Relaxed structures: Au

The crystal structure of Au was changed from fcc to R-3m, hcp or P63/mmc. The composition was held, and the atoms and the lattice relaxed within each structure's symmetry.

Au (Fm-3m), relaxed in GAM (VASP):
{"group": "Fm-3m", "cell": {"a": 4.223}, "sites": [["Au", "4a", 0, 0, 0]]}

Au (R-3m), relaxed in GAM (VASP):
{"group": "R-3m", "cell": {"a": 2.972, "c": 22.183}, "sites": [["Au", "3a", 0, 0, 0], ["Au", "6c", 0, 0, 0.2223]]}

Au (R-3m), relaxed in AM05 (Quantum ESPRESSO):
{"group": "R-3m", "cell": {"a": 2.863, "c": 21.498}, "sites": [["Au", "3a", 0, 0, 0], ["Au", "6c", 0, 0, 0.2224]]}

Au (R-3m), relaxed in rSCAN (VASP):
{"group": "R-3m", "cell": {"a": 2.893, "c": 21.825}, "sites": [["Au", "3a", 0, 0, 0], ["Au", "6c", 0, 0, 0.2224]]}

Au (P63/mmc), started as hcp, relaxed in GAM (VASP):
{"group": "P6_3/mmc", "cell": {"a": 2.97, "c": 4.937}, "sites": [["Au", "2c", "1/3", "2/3", 0.25]]}

Au (P63/mmc), started as hcp, relaxed in AM05 (Quantum ESPRESSO):
{"group": "P6_3/mmc", "cell": {"a": 2.859, "c": 4.794}, "sites": [["Au", "2c", "1/3", "2/3", 0.25]]}

Au (P63/mmc), started as hcp, relaxed in rSCAN (VASP):
{"group": "P6_3/mmc", "cell": {"a": 2.888, "c": 4.869}, "sites": [["Au", "2c", "1/3", "2/3", 0.25]]}
